Crystal record: BaSrSnS4 (P21/m)

This crystal was derived from BaSrTiS4 (P21/m) by replacing Ti by Sn.

Structure relaxed by HSE06 in the program VASP. Relaxed separately: r2SCAN (VASP) and the machine-learned potential PET-MAD-S 1.6.

Computing times, on virtual CPUs of a shared Intel Xeon server
Method | k-points | One run
HSE06 (VASP) | 3×3×2 | not given
r2SCAN (VASP) | 4×4×3 | not given
GLLB-SC (GPAW) | 4×4×3 | 7.3 min on 2 CPUs
MS1 (VASP) | 4×4×3 | not given
PBEsol0 (VASP) | 2×2×2 | not given
PET-MAD-S 1.6 | n/a | under 1 s on 1 CPU
One run is the wall time to compute the 14-atom cell from scratch, at fixed geometry with those k-points, plus any analysis of its bands, orbitals and charges, which differs between methods. Semilocal runs correct the energies, forces and stresses of HSE06 (VASP) for a coarse k-mesh, and a single run's time leaves them out.

The formation energy's elemental references include the S8 molecule. The HSE06 k-mesh is coarse, which can put its gap about 0.05 eV off.

Property | HSE06 | r2SCAN | PET-MAD-S 1.6
Band gap (eV) | 3.41 | 2.75 | n/a
Formation energy (eV/atom) | −1.539 | −1.656 | −1.689
Volume per atom (Å³) | 28.86 | 28.77 | 28.64
Harmonic-mean electron mass (m_e) | n/a | 0.533 | n/a
Harmonic-mean hole mass (m_e) | n/a | 0.69 | n/a

In HSE06 the gap is direct; the valence edge is mainly S p; the conduction edge is mainly S p, Sn s and S s.

At 0 K, PET-MAD-S 1.6 finds it unstable, with imaginary vibration at the zone centre (down to 64i cm⁻¹).

The crystal is monoclinic (P21/m). Its primitive cell in fractional coordinates:
a, b, c = 7.082, 6.993, 8.561 Å; α, β, γ = 90°, 107.65°, 90°
S 0.9382 0.75 0.0899
S 0.0618 0.25 0.9101
S 0.9315 0.75 0.6307
S 0.0685 0.25 0.3693
S 0.4934 0.5069 0.2434
S 0.5066 0.4931 0.7566
S 0.5066 0.0069 0.7566
S 0.4934 0.9931 0.2434
Sn 0.7389 0.75 0.8139
Sn 0.2611 0.25 0.1861
Sr 0.2791 0.75 0.9446
Sr 0.7209 0.25 0.0554
Ba 0.2425 0.75 0.4373
Ba 0.7575 0.25 0.5627

Ba has 6 S at 3.10 to 3.33 Å; Sr has 6 S at 3.03 to 3.16 Å; Sn has 4 S at 2.36 to 2.38 Å.